Relaxed structures: BaB2HfO6

In BaB2HfO6, every Hf atom was replaced by Zr or Sn. Each began in the structure of BaB2HfO6, and the atoms and the lattice relaxed within its symmetry.

BaB2HfO6 (R-3), relaxed in LAK (VASP):
{"group": "R-3", "cell": {"a": 5.18, "c": 16.967}, "sites": [["B", "6c", 0, 0, 0.2377], ["Ba", "3a", 0, 0, 0], ["Hf", "3b", 0, 0, 0.5], ["O", "18f", 0.0325, 0.4649, 0.906]]}

BaB2HfO6 (R-3), relaxed in MS1 (VASP):
{"group": "R-3", "cell": {"a": 5.16, "c": 17.075}, "sites": [["B", "6c", 0, 0, 0.2367], ["Ba", "3a", 0, 0, 0], ["Hf", "3b", 0, 0, 0.5], ["O", "18f", 0.0326, 0.5721, 0.9052]]}

BaB2ZrO6 (R-3), relaxed in r2SCAN (our DFT code):
{"group": "R-3", "cell": {"a": 5.183, "c": 16.954}, "sites": [["B", "6c", 0, 0, 0.2384], ["Ba", "3a", 0, 0, 0], ["O", "18f", 0.0345, 0.462, 0.9066], ["Zr", "3b", 0, 0, 0.5]]}

BaB2ZrO6 (R-3), relaxed in LAK (VASP):
{"group": "R-3", "cell": {"a": 5.21, "c": 17.06}, "sites": [["B", "6c", 0, 0, 0.2386], ["Ba", "3a", 0, 0, 0], ["O", "18f", 0.0349, 0.5719, 0.9067], ["Zr", "3b", 0, 0, 0.5]]}

BaB2ZrO6 (R-3), relaxed in MS1 (VASP):
{"group": "R-3", "cell": {"a": 5.188, "c": 17.178}, "sites": [["B", "6c", 0, 0, 0.2375], ["Ba", "3a", 0, 0, 0], ["O", "18f", 0.0349, 0.5763, 0.9058], ["Zr", "3b", 0, 0, 0.5]]}

BaB2SnO6 (R-3), relaxed in MS1 (VASP):
{"group": "R-3", "cell": {"a": 5.053, "c": 17.769}, "sites": [["B", "6c", 0, 0, 0.2312], ["Ba", "3a", 0, 0, 0], ["O", "18f", 0.034, 0.6013, 0.902], ["Sn", "3b", 0, 0, 0.5]]}
